Relaxed structures: TiMo3Te8

Sheets with different numbers of (001) layers were taken from layered TiMo3Te8, stacked as in the bulk. Indices refer to the conventional cell of the ordered crystal (Pm). Each sheet stands free in vacuum, and its atoms and in-plane lattice relaxed.

A sheet of TiMo3Te8 (Pm), 1 layer, relaxed in PBE+D3(BJ) (VASP):
12
Lattice="6.4363 0 0 0 3.3957 0 0 0 23.5946" pbc="T T F"
Te 4.11 1.698 6.465
Te 0.855 0 7.052
Mo 4.807 0 8.438
Mo 2.453 1.698 8.621
Te 6.41 1.698 9.946
Te 3.167 0 10.592
Te 0.513 0 13.014
Te 3.759 1.698 13.637
Ti 6.24 1.698 15.021
Mo 2.202 0 15.128
Te 4.661 0 16.599
Te 1.532 1.698 17.143

A sheet of TiMo3Te8 (Pm), 2 layers, relaxed in PBE+D3(BJ) (VASP):
24
Lattice="6.4333 0 0 0 3.4279 0 0 0 36.6295" pbc="T T F"
Te 4.138 1.714 6.457
Te 0.886 0 7.052
Mo 4.825 0 8.423
Mo 2.482 1.714 8.611
Te 6.426 1.714 9.921
Te 3.183 0 10.576
Te 0.464 0 12.977
Te 3.713 1.714 13.615
Ti 6.193 1.714 14.976
Mo 2.143 0 15.097
Te 4.588 0 16.465
Te 1.47 1.714 17.086
Te 5.079 1.714 19.547
Te 1.856 0 20.203
Mo 5.787 0 21.508
Mo 3.451 1.714 21.712
Te 0.951 1.714 23.01
Te 4.159 0 23.673
Te 1.443 0 26.069
Te 4.69 1.714 26.702
Ti 0.738 1.714 28.069
Mo 3.134 0 28.18
Te 5.594 0 29.621
Te 2.478 1.714 30.185
